Relaxed structures: Ga5P2As3

In Ga5P2As3, one Ga atom in 15 (site 1 of 5) was replaced by Al, Si or Cd. All runs used one cell of 30 atoms, in which the atoms and the lattice relaxed.

Ga5P2As3 (Cm), relaxed in PBEsol (VASP):
{"group": "Cm", "cell": {"a": 6.82, "b": 3.94, "c": 16.227, "beta": 98.05}, "sites": [["As", "2a", 0.1508, 0, 0.4524], ["As", "2a", 0.2489, 0.5, 0.2479], ["As", "2a", 0.4503, 0.5, 0.8502], ["Ga", "2a", 0.0011, 0, 0.0025], ["Ga", "2a", 0.0993, 0.5, 0.7975], ["Ga", "2a", 0.2016, 0, 0.6048], ["Ga", "2a", 0.2999, 0.5, 0.3999], ["Ga", "2a", 0.398, 0, 0.1951], ["P", "2a", 0.0504, 0.5, 0.651], ["P", "2a", 0.3498, 0, 0.0487]]}

Al substituting for Ga (site 1 of 5) in Ga5P2As3 (Cm), 1 in 15, relaxed in PBEsol (VASP):
30
Lattice="-5.9092 -3.4117 0.0005 5.9106 -3.4141 -0.0002 1.9688 1.1367 16.0726" pbc="T T T"
Ga -1.971 -3.413 0.039
Ga 1.969 -3.414 0.039
Al -0.001 -0.001 0.044
P -0.001 -4.546 0.782
P -1.976 -1.141 0.782
P 1.974 -1.142 0.782
Ga 0.003 -4.547 3.138
Ga -1.97 -1.137 3.138
Ga 1.974 -1.138 3.138
As -3.939 -2.274 3.987
As 0.002 -2.273 3.986
As 3.943 -2.275 3.986
Ga -3.939 -2.274 6.429
Ga 0.001 -2.275 6.429
Ga 3.941 -2.276 6.429
As -1.97 -3.413 7.272
As 1.97 -3.414 7.272
As 0 0 7.273
Ga -1.97 -3.413 9.721
Ga 1.97 -3.414 9.721
Ga 0 0 9.721
P -0.001 -4.551 10.462
P -1.97 -1.137 10.462
P 1.969 -1.139 10.462
Ga 0 -4.552 12.815
Ga -1.973 -1.139 12.815
Ga 1.968 -1.138 12.815
As -3.941 -2.276 13.666
As -0.001 -2.276 13.663
As 3.939 -2.277 13.663

Si substituting for Ga (site 1 of 5) in Ga5P2As3 (Cm), 1 in 15, spin-polarized, relaxed in PBEsol (VASP):
30
Lattice="-5.9565 -3.439 -0.0142 5.9339 -3.3999 0.0071 2.0147 1.1632 15.9674" pbc="T T T"
Ga -2.004 -3.438 0.023
Ga 1.955 -3.416 0.03
Si -0.016 -0.009 0.065
P -0.007 -4.626 0.732
P -1.933 -1.116 0.727
P 1.924 -1.093 0.739
Ga -0.003 -4.581 3.106
Ga -1.954 -1.128 3.102
Ga 1.965 -1.112 3.113
As -3.94 -2.275 3.927
As 0.007 -2.289 3.927
As 3.955 -2.25 3.934
Ga -3.951 -2.281 6.384
Ga 0.007 -2.278 6.381
Ga 3.965 -2.255 6.388
As -1.973 -3.417 7.22
As 1.988 -3.399 7.227
As 0.014 0.008 7.21
Ga -1.974 -3.42 9.671
Ga 1.985 -3.399 9.678
Ga 0.009 0.005 9.668
P 0.012 -4.556 10.395
P -1.977 -1.141 10.398
P 1.994 -1.112 10.402
Ga 0.001 -4.545 12.746
Ga -1.956 -1.129 12.751
Ga 1.998 -1.127 12.753
As -3.945 -2.278 13.626
As 0.021 -2.267 13.562
As 3.981 -2.249 13.569

Cd substituting for Ga (site 1 of 5) in Ga5P2As3 (Cm), 1 in 15, relaxed in PBEsol (VASP):
30
Lattice="-5.9354 -3.4268 -0.0261 5.9362 -3.4282 0.013 2.0317 1.173 16.1069" pbc="T T T"
Ga -1.977 -3.429 0.068
Ga 1.978 -3.426 0.081
Cd 0.002 0.001 0.087
P -0.003 -4.456 0.801
P -2.087 -1.205 0.795
P 2.076 -1.203 0.814
Ga 0.019 -4.525 3.127
Ga -1.977 -1.142 3.123
Ga 2.027 -1.149 3.14
As -3.96 -2.286 3.975
As 0.017 -2.253 4.001
As 3.993 -2.287 4.014
Ga -3.934 -2.271 6.412
Ga 0.028 -2.26 6.439
Ga 3.993 -2.274 6.452
As -1.958 -3.412 7.258
As 2.002 -3.418 7.271
As 0.027 0.016 7.293
Ga -1.952 -3.405 9.715
Ga 2.012 -3.416 9.728
Ga 0.038 0.022 9.744
P 0.02 -4.545 10.446
P -1.942 -1.121 10.453
P 2.01 -1.139 10.459
Ga 0.039 -4.544 12.811
Ga -1.935 -1.117 12.824
Ga 2.021 -1.122 12.824
As -3.926 -2.267 13.572
As 0.039 -2.264 13.691
As 3.995 -2.262 13.704
